Relaxed structures: Li3TaO4

Hydrostatic pressure was applied to Li3TaO4. The atoms and the lattice relaxed at each pressure.

Li3TaO4 (Pmn21), relaxed in HSE06 (VASP):
{"group": "Pmn2_1", "cell": {"a": 6.51, "b": 5.608, "c": 4.947}, "sites": [["Li", "2a", 0, 0.8133, 0.9994], ["Li", "4b", 0.2462, 0.6605, 0.5008], ["O", "2a", 0, 0.1662, 0.1198], ["O", "2a", 0, 0.8472, 0.6038], ["O", "4b", 0.2348, 0.3238, 0.6047], ["Ta", "2a", 0, 0.1636, 0.4947]]}

Li3TaO4 (started in Pmn21), at 2.5 GPa, relaxed in HSE06 (VASP):
{"group": "Pmmn", "origin": 2, "cell": {"a": 4.039, "b": 6.879, "c": 5.896}, "sites": [["Li", "2a", 0.25, 0.25, 0.2], ["Li", "4e", 0.25, 0.5166, 0.6558], ["O", "2a", 0.25, 0.25, 0.8382], ["O", "2b", 0.25, 0.75, 0.8444], ["O", "4e", 0.25, 0.5177, 0.3245], ["Ta", "2b", 0.25, 0.75, 0.1617]]}

Li3TaO4 (started in Pmn21), at 2.5 GPa, relaxed in PBEsol (VASP):
{"group": "Pmmn", "origin": 2, "cell": {"a": 4.044, "b": 6.863, "c": 5.882}, "sites": [["Li", "2a", 0.25, 0.25, 0.1986], ["Li", "4e", 0.25, 0.5154, 0.6565], ["O", "2a", 0.25, 0.25, 0.8386], ["O", "2b", 0.25, 0.75, 0.8422], ["O", "4e", 0.25, 0.5159, 0.3251], ["Ta", "2b", 0.25, 0.75, 0.1615]]}

Li3TaO4 (started in Pmn21), at 2.5 GPa, relaxed in r2SCAN (VASP):
{"group": "Pmmn", "origin": 2, "cell": {"a": 4.05, "b": 6.868, "c": 5.866}, "sites": [["Li", "2a", 0.25, 0.25, 0.2001], ["Li", "4e", 0.25, 0.5143, 0.6548], ["O", "2a", 0.25, 0.25, 0.839], ["O", "2b", 0.25, 0.75, 0.8404], ["O", "4e", 0.25, 0.5162, 0.3244], ["Ta", "2b", 0.25, 0.75, 0.1604]]}

Li3TaO4 (Pmn21), at 5 GPa, relaxed in HSE06 (VASP):
{"group": "Pmn2_1", "cell": {"a": 6.822, "b": 5.824, "c": 4.029}, "sites": [["Li", "2a", 0, 0.7969, 0.0543], ["Li", "4b", 0.2352, 0.6559, 0.5543], ["O", "2a", 0, 0.1611, 0.0533], ["O", "2a", 0, 0.8403, 0.5532], ["O", "4b", 0.2338, 0.3248, 0.553], ["Ta", "2a", 0, 0.1607, 0.5534]]}

Li3TaO4 (Pmn21), at 5 GPa, relaxed in PBEsol (VASP):
{"group": "Pmn2_1", "cell": {"a": 6.803, "b": 5.815, "c": 4.032}, "sites": [["Li", "2a", 0, 0.7999, 0.0536], ["Li", "4b", 0.2356, 0.6562, 0.5537], ["O", "2a", 0, 0.1612, 0.0536], ["O", "2a", 0, 0.8387, 0.5536], ["O", "4b", 0.2359, 0.3256, 0.5536], ["Ta", "2a", 0, 0.1609, 0.5534]]}

Li3TaO4 (Pmn21), at 5 GPa, relaxed in r2SCAN (VASP):
{"group": "Pmn2_1", "cell": {"a": 6.825, "b": 5.786, "c": 4.037}, "sites": [["Li", "2a", 0, 0.7956, 0.0544], ["Li", "4b", 0.2359, 0.6564, 0.5542], ["O", "2a", 0, 0.1604, 0.0531], ["O", "2a", 0, 0.8364, 0.5533], ["O", "4b", 0.235, 0.3253, 0.5528], ["Ta", "2a", 0, 0.1601, 0.5538]]}

Li3TaO4 (started in Pmn21), at 7.5 GPa, relaxed in HSE06 (VASP):
{"group": "Pmmn", "origin": 2, "cell": {"a": 4.017, "b": 6.768, "c": 5.765}, "sites": [["Li", "2a", 0.25, 0.25, 0.2039], ["Li", "4e", 0.25, 0.5144, 0.6557], ["O", "2a", 0.25, 0.25, 0.839], ["O", "2b", 0.25, 0.75, 0.8374], ["O", "4e", 0.25, 0.5144, 0.3252], ["Ta", "2b", 0.25, 0.75, 0.1603]]}

Li3TaO4 (started in Pmn21), at 7.5 GPa, relaxed in PBEsol (VASP):
{"group": "Pmmn", "origin": 2, "cell": {"a": 4.02, "b": 6.754, "c": 5.75}, "sites": [["Li", "2a", 0.25, 0.25, 0.2018], ["Li", "4e", 0.25, 0.5134, 0.6562], ["O", "2a", 0.25, 0.25, 0.8391], ["O", "2b", 0.25, 0.75, 0.8353], ["O", "4e", 0.25, 0.5127, 0.326], ["Ta", "2b", 0.25, 0.75, 0.1603]]}

Li3TaO4 (started in Pmn21), at 7.5 GPa, relaxed in r2SCAN (VASP):
{"group": "Pmmn", "origin": 2, "cell": {"a": 4.024, "b": 6.764, "c": 5.736}, "sites": [["Li", "2a", 0.25, 0.25, 0.204], ["Li", "4e", 0.25, 0.5141, 0.6565], ["O", "2a", 0.25, 0.25, 0.8393], ["O", "2b", 0.25, 0.75, 0.8346], ["O", "4e", 0.25, 0.513, 0.326], ["Ta", "2b", 0.25, 0.75, 0.1604]]}
